Crystal record: HfPtNi2 (P4/mmm)

This crystal was derived from HfPtPd2 (P4/mmm) by replacing Pd by Ni.

Method
We optimised the atoms and lattice with plane-wave r2SCAN in our DFT code, keeping the symmetry. We then ran RPA@r2SCAN (VASP) on the result. For comparison we relaxed it with the hybrid HSE06 (our DFT code) and PBEsol (our DFT code).

Computing times, on virtual CPUs of a shared AMD EPYC server
Method | k-points | One run
r2SCAN (our DFT code) | 10×10×10 | 44 s on 1 CPU
PBEsol (our DFT code) | 10×10×10 | 20 s on 1 CPU
MS2 (GPAW) | 10×10×10 | not given
HSE06 (our DFT code) | 8×8×8 | 36 s on 4 CPUs
HSE12s (our DFT code) | 8×8×8 | 42 s on 4 CPUs
RPA@r2SCAN (VASP) | n/a | not given
PBEsol+DMFT (w2dynamics) | 14×14×14 | not given
One run is the wall time to compute the 4-atom cell from scratch, at fixed geometry with those k-points, plus any analysis of its bands, orbitals and charges, which differs between methods. The RPA's time for a cell covers about twenty starts of its program, on the primitive cell and several k-meshes, which count as one run. DMFT's k-points and times are for primitive cells, which can have fewer atoms, and one run covers its bands and all the iterations of its loop.

The properties listed below are for a state with no moment on Ni. The RPA's numerical error is about 5 meV per atom in a crystal with a clear gap and 15 in one without, or at times three times that, so it doesn't resolve smaller differences. Its formation energies count from magnetic elements whose own energies can be 0.1 to 0.2 eV per atom off. The Fermi velocity is from interpolated bands, which at times puts it 10 to 20% too low. HSE06 tends to make a metal's bands too wide and its moments too large, so a GGA is often nearer to measurement. The density of states is a broadened average over interpolated bands, and can be 20% or more from the value at the Fermi level itself.

Structure
The crystal is tetragonal, P4/mmm (No. 123), with a = 3.843 Å, c = 3.749 Å. Its sites are Ni 2e (0, 1/2, 1/2); Hf 1a (0, 0, 0); Pt 1c (1/2, 1/2, 0).

Stability
At 0 K, r2SCAN finds no imaginary vibration at the zone centre.

Properties
Property | r2SCAN | HSE06 | PBEsol | RPA@r2SCAN
Formation energy (eV/atom) | −0.742 | −0.775 | −0.749 | −0.740
Volume per atom (Å³) | 13.84 | 13.84 | 13.65 | n/a
Bulk modulus (GPa) | n/a | 211 | 220 | n/a
Density of states at E_F (states/eV per atom) | 0.24 | 0.20 | 0.28 | n/a
Shear modulus (GPa) | n/a | 100 | 102 | n/a
Debye temperature from elasticity (K) | n/a | 361 | 364 | n/a
Highest phonon at Γ (cm⁻¹) | 230 | 230 | 233 | n/a
Mean Fermi velocity (10⁵ m/s) | 2.8 | 3.5 | 2.5 | n/a

It has no band gap in r2SCAN. It has none in HSE06 or HSE12s either. The machine-learned potential SevenNet-0 disagrees on the shear modulus, giving 60 GPa. Dynamical mean-field theory (PBEsol+DMFT in w2dynamics; U = 8.5 eV and J = 0.93 eV on Ni d) describes the paramagnet at 600 K. Such results depend on U and J. The paramagnet is a Fermi liquid. It has a mass enhancement of 1.2 and no large unscreened d moment.